Relaxed structures: GeBi2S2Te2

In GeBi2S2Te2, every Bi atom was replaced by Sc, As or In. Each began in the structure of GeBi2S2Te2, and the atoms and the lattice relaxed within its symmetry.

GeSc2S2Te2 (I-4m2), unstable to distortion according to a learned potential, relaxed in PBEsol (VASP):
{"group": "I-4m2", "cell": {"a": 5.656, "c": 10.351}, "sites": [["Ge", "2a", 0, 0, 0], ["S", "4e", 0, 0, 0.256], ["Sc", "2b", 0, 0, 0.5], ["Sc", "2d", 0, 0.5, 0.75], ["Te", "4f", 0, 0.5, 0.0241]]}

GeIn2S2Te2 (I-4m2), held on the lattice of GeBi2S2Te2, relaxed in PBEsol (VASP):
{"group": "I-4m2", "cell": {"a": 5.911, "c": 10.895}, "sites": [["Ge", "2a", 0, 0, 0], ["In", "2b", 0, 0, 0.5], ["In", "2d", 0, 0.5, 0.75], ["S", "4e", 0, 0, 0.2464], ["Te", "4f", 0, 0.5, 0.012]]}
